YCr3Ni2 (P6/mmm)

YCr3Ni2 was built from YFe3Ni2 (P6/mmm) by replacing Fe by Cr.

Structure relaxed by PBEsol in the program VASP. Relaxed separately: the machine-learned potential PET-OMat-S.

Computing times, on virtual CPUs of a shared Intel Xeon server
Method | k-points | One run
PBEsol (VASP) | 9×9×10 | not given
r2SCAN (Quantum ESPRESSO) | 9×9×10 | 4 min on 8 CPUs
v2-sregTM (VASP) | 9×9×10 | not given
RPA@PBEsol (VASP) | n/a | not given
PET-OMat-S | n/a | under 1 s on 1 CPU
One run is the wall time to compute the 6-atom cell from scratch, at fixed geometry with those k-points, plus any analysis of its bands, orbitals and charges, which differs between methods. The RPA's time for a cell covers about twenty starts of its program, on the primitive cell and several k-meshes, which count as one run.

The properties listed below are for a state with no moment on Cr or Ni. Bulk YCr3Ni2 was computed without spin, since parallel spins gain little or nothing in it. At its relaxed geometry under PBEsol, an antiparallel start keeps its moments and ends about 10 meV per magnetic atom lower, which may be the k-mesh's error, so whether it is magnetic is left open. The density of states is a broadened average over interpolated bands, and can be 20% or more from the value at the Fermi level itself.

data_YCr3Ni2
_symmetry_space_group_name_H-M 'P6/mmm'
_symmetry_Int_Tables_number 191
_cell_length_a 4.742
_cell_length_b 4.742
_cell_length_c 4.207
_cell_angle_alpha 90
_cell_angle_beta 90
_cell_angle_gamma 120
loop_
_atom_site_label
_atom_site_fract_x
_atom_site_fract_y
_atom_site_fract_z
Cr1 0 0.5 0.5
Ni1 0.3333 0.6667 0
Y1 0 0 0

Method | Formation energy (eV/atom) | Volume per atom (Å³) | Bulk modulus (GPa) | Density of states at E_F (states/eV per atom)
PBEsol | 0.103 | 13.65 | n/a | 1.41
PET-OMat-S | 0.071 | 14.39 | 103 | n/a

It has no band gap in PBEsol, and the states at the Fermi level are mainly Cr d and Ni d.

At 0 K, PET-OMat-S finds no imaginary vibration in a supercell of 48 atoms. In PBEsol it is unstable against its elements. The RPA's numerical error is about 5 meV per atom in a crystal with a clear gap and 15 in one without (40 in a magnetic metal), or at times three times that, so it doesn't resolve smaller differences. Its formation energies count from magnetic elements whose own energies can be 0.1 to 0.2 eV per atom off. In RPA@PBEsol (VASP), at the PBEsol geometry and so with some strain energy, this crystal's formation energy from the elements is 0.123 eV/atom.